Relaxed structures: GaAl6N7

Hydrostatic pressure was applied to GaAl6N7. The atoms and the lattice relaxed at each pressure.

GaAl6N7 (R3m), relaxed in PBE+D3 (CP2K):
{"group": "R3m", "cell": {"a": 3.113, "c": 53.383}, "sites": [["Al", "3a", 0, 0, 0.0009], ["Al", "3a", 0, 0, 0.1427], ["Al", "3a", 0, 0, 0.4288], ["Al", "3a", 0, 0, 0.5705], ["Al", "3a", 0, 0, 0.7148], ["Al", "3a", 0, 0, 0.8566], ["Ga", "3a", 0, 0, 0.2857], ["N", "3a", 0, 0, 0.0364], ["N", "3a", 0, 0, 0.1782], ["N", "3a", 0, 0, 0.3227], ["N", "3a", 0, 0, 0.4643], ["N", "3a", 0, 0, 0.6058], ["N", "3a", 0, 0, 0.7504], ["N", "3a", 0, 0, 0.8922]]}

GaAl6N7 (R3m), at 5 GPa, relaxed in PBEsol (VASP):
{"group": "R3m", "cell": {"a": 3.083, "c": 52.861}, "sites": [["Al", "3a", 0, 0, 0.0006], ["Al", "3a", 0, 0, 0.1427], ["Al", "3a", 0, 0, 0.4287], ["Al", "3a", 0, 0, 0.5707], ["Al", "3a", 0, 0, 0.7147], ["Al", "3a", 0, 0, 0.8568], ["Ga", "3a", 0, 0, 0.2858], ["N", "3a", 0, 0, 0.0362], ["N", "3a", 0, 0, 0.1783], ["N", "3a", 0, 0, 0.3225], ["N", "3a", 0, 0, 0.4643], ["N", "3a", 0, 0, 0.6061], ["N", "3a", 0, 0, 0.7503], ["N", "3a", 0, 0, 0.8924]]}

GaAl6N7 (R3m), at 5 GPa, relaxed in PBE+D3 (CP2K):
{"group": "R3m", "cell": {"a": 3.087, "c": 52.949}, "sites": [["Al", "3a", 0, 0, 0.1434], ["Al", "3a", 0, 0, 0.2852], ["Al", "3a", 0, 0, 0.4296], ["Al", "3a", 0, 0, 0.5712], ["Al", "3a", 0, 0, 0.8573], ["Al", "3a", 0, 0, 0.9991], ["Ga", "3a", 0, 0, 0.7142], ["N", "3a", 0, 0, 0.1078], ["N", "3a", 0, 0, 0.2496], ["N", "3a", 0, 0, 0.3943], ["N", "3a", 0, 0, 0.5357], ["N", "3a", 0, 0, 0.6773], ["N", "3a", 0, 0, 0.8218], ["N", "3a", 0, 0, 0.9636]]}

GaAl6N7 (R3m), at 10 GPa, relaxed in PBEsol (VASP):
{"group": "R3m", "cell": {"a": 3.061, "c": 52.479}, "sites": [["Al", "3a", 0, 0, 0.0006], ["Al", "3a", 0, 0, 0.1427], ["Al", "3a", 0, 0, 0.4287], ["Al", "3a", 0, 0, 0.5707], ["Al", "3a", 0, 0, 0.7147], ["Al", "3a", 0, 0, 0.8568], ["Ga", "3a", 0, 0, 0.2858], ["N", "3a", 0, 0, 0.0362], ["N", "3a", 0, 0, 0.1783], ["N", "3a", 0, 0, 0.3225], ["N", "3a", 0, 0, 0.4643], ["N", "3a", 0, 0, 0.6061], ["N", "3a", 0, 0, 0.7503], ["N", "3a", 0, 0, 0.8923]]}

GaAl6N7 (R3m), at 10 GPa, relaxed in PBE+D3 (CP2K):
{"group": "R3m", "cell": {"a": 3.064, "c": 52.556}, "sites": [["Al", "3a", 0, 0, 0.1434], ["Al", "3a", 0, 0, 0.2852], ["Al", "3a", 0, 0, 0.4296], ["Al", "3a", 0, 0, 0.5712], ["Al", "3a", 0, 0, 0.8573], ["Al", "3a", 0, 0, 0.9991], ["Ga", "3a", 0, 0, 0.7142], ["N", "3a", 0, 0, 0.1079], ["N", "3a", 0, 0, 0.2496], ["N", "3a", 0, 0, 0.3943], ["N", "3a", 0, 0, 0.5357], ["N", "3a", 0, 0, 0.6772], ["N", "3a", 0, 0, 0.8218], ["N", "3a", 0, 0, 0.9636]]}

GaAl6N7 (R3m), at 20 GPa, relaxed in PBEsol (VASP):
{"group": "R3m", "cell": {"a": 3.021, "c": 51.803}, "sites": [["Al", "3a", 0, 0, 0.1433], ["Al", "3a", 0, 0, 0.2853], ["Al", "3a", 0, 0, 0.4293], ["Al", "3a", 0, 0, 0.5713], ["Al", "3a", 0, 0, 0.8573], ["Al", "3a", 0, 0, 0.9993], ["Ga", "3a", 0, 0, 0.7142], ["N", "3a", 0, 0, 0.1077], ["N", "3a", 0, 0, 0.2497], ["N", "3a", 0, 0, 0.3939], ["N", "3a", 0, 0, 0.5357], ["N", "3a", 0, 0, 0.6775], ["N", "3a", 0, 0, 0.8217], ["N", "3a", 0, 0, 0.9637]]}

GaAl6N7 (R3m), at 20 GPa, relaxed in PBE+D3 (CP2K):
{"group": "R3m", "cell": {"a": 3.024, "c": 51.865}, "sites": [["Al", "3a", 0, 0, 0.1434], ["Al", "3a", 0, 0, 0.2851], ["Al", "3a", 0, 0, 0.4296], ["Al", "3a", 0, 0, 0.5712], ["Al", "3a", 0, 0, 0.8573], ["Al", "3a", 0, 0, 0.9991], ["Ga", "3a", 0, 0, 0.7141], ["N", "3a", 0, 0, 0.1079], ["N", "3a", 0, 0, 0.2496], ["N", "3a", 0, 0, 0.3943], ["N", "3a", 0, 0, 0.5357], ["N", "3a", 0, 0, 0.6772], ["N", "3a", 0, 0, 0.8218], ["N", "3a", 0, 0, 0.9635]]}
